Relaxed structures: La3TaO7

Biaxial strain was applied to La3TaO7 in the (001) plane. Positive strain is tensile. Indices refer to the conventional cell of the ordered crystal (Cmmm). The atoms and the rest of the lattice relaxed, so that the only stress is the imposed one.

La3TaO7 (Cmmm), unstable to distortion according to a learned potential, relaxed in PBE (VASP):
{"group": "Cmmm", "cell": {"a": 7.737, "b": 11.165, "c": 3.967}, "sites": [["La", "2a", 0, 0, 0], ["La", "4f", 0.25, 0.25, 0.5], ["O", "2c", 0, 0.5, 0.5], ["O", "4j", 0, 0.1306, 0.5], ["O", "8p", 0.1911, 0.3764, 0], ["Ta", "2b", 0, 0.5, 0]]}

La3TaO7 (Cmmm), -1% biaxial strain in the (001) plane, relaxed in PBE (VASP):
{"group": "Cmmm", "cell": {"a": 7.66, "b": 11.054, "c": 3.992}, "sites": [["La", "2a", 0, 0, 0], ["La", "4f", 0.25, 0.25, 0.5], ["O", "2c", 0, 0.5, 0.5], ["O", "4j", 0, 0.1299, 0.5], ["O", "8p", 0.1926, 0.3759, 0], ["Ta", "2b", 0, 0.5, 0]]}

La3TaO7 (Cmmm), -0.5% biaxial strain in the (001) plane, relaxed in PBE (VASP):
{"group": "Cmmm", "cell": {"a": 7.699, "b": 11.109, "c": 3.98}, "sites": [["La", "2a", 0, 0, 0], ["La", "4f", 0.25, 0.25, 0.5], ["O", "2c", 0, 0.5, 0.5], ["O", "4j", 0, 0.1302, 0.5], ["O", "8p", 0.1918, 0.3762, 0], ["Ta", "2b", 0, 0.5, 0]]}

La3TaO7 (Cmmm), +0.5% biaxial strain in the (001) plane, relaxed in PBE (VASP):
{"group": "Cmmm", "cell": {"a": 7.776, "b": 11.221, "c": 3.956}, "sites": [["La", "2a", 0, 0, 0], ["La", "4f", 0.25, 0.25, 0.5], ["O", "2c", 0, 0.5, 0.5], ["O", "4j", 0, 0.1309, 0.5], ["O", "8p", 0.1903, 0.3766, 0], ["Ta", "2b", 0, 0.5, 0]]}

La3TaO7 (Cmmm), +1% biaxial strain in the (001) plane, relaxed in PBE (VASP):
{"group": "Cmmm", "cell": {"a": 7.815, "b": 11.277, "c": 3.944}, "sites": [["La", "2a", 0, 0, 0], ["La", "4f", 0.25, 0.25, 0.5], ["O", "2c", 0, 0.5, 0.5], ["O", "4j", 0, 0.1312, 0.5], ["O", "8p", 0.1895, 0.3768, 0], ["Ta", "2b", 0, 0.5, 0]]}

La3TaO7 (Cmmm), +1% biaxial strain in the (001) plane, other dimensions held, relaxed in PBE (VASP):
{"group": "Cmmm", "cell": {"a": 7.815, "b": 11.277, "c": 3.967}, "sites": [["La", "2a", 0, 0, 0], ["La", "4f", 0.25, 0.25, 0.5], ["O", "2c", 0, 0.5, 0.5], ["O", "4j", 0, 0.1311, 0.5], ["O", "8p", 0.1896, 0.3767, 0], ["Ta", "2b", 0, 0.5, 0]]}
